Relaxed structures: HfO2

Biaxial strain was applied to HfO2 in the (001) plane. Positive strain is tensile. The atoms and the rest of the lattice relaxed, so that the only stress is the imposed one.

HfO2 (P42/mnm), -3% biaxial strain in the (001) plane, relaxed in PBE (Quantum ESPRESSO):
{"group": "P4_2/mnm", "cell": {"a": 4.73, "c": 3.307}, "sites": [["Hf", "2a", 0, 0, 0], ["O", "4f", 0.1931, 0.8069, 0.5]]}

HfO2 (P42/mnm), -1.5% biaxial strain in the (001) plane, relaxed in PBE (Quantum ESPRESSO):
{"group": "P4_2/mnm", "cell": {"a": 4.803, "c": 3.272}, "sites": [["Hf", "2a", 0, 0, 0], ["O", "4f", 0.1941, 0.8059, 0.5]]}

HfO2 (P42/mnm), +1.5% biaxial strain in the (001) plane, relaxed in PBE (Quantum ESPRESSO):
{"group": "P4_2/mnm", "cell": {"a": 4.949, "c": 3.212}, "sites": [["Hf", "2a", 0, 0, 0], ["O", "4f", 0.1948, 0.8052, 0.5]]}

HfO2 (P42/mnm), +3% biaxial strain in the (001) plane, relaxed in PBE (Quantum ESPRESSO):
{"group": "P4_2/mnm", "cell": {"a": 5.022, "c": 3.187}, "sites": [["Hf", "2a", 0, 0, 0], ["O", "4f", 0.1945, 0.8055, 0.5]]}

HfO2 (P42/mnm), +3% biaxial strain in the (001) plane, other dimensions held, relaxed in PBE (Quantum ESPRESSO):
{"group": "P4_2/mnm", "cell": {"a": 5.022, "c": 3.24}, "sites": [["Hf", "2a", 0, 0, 0], ["O", "4f", 0.1935, 0.8065, 0.5]]}
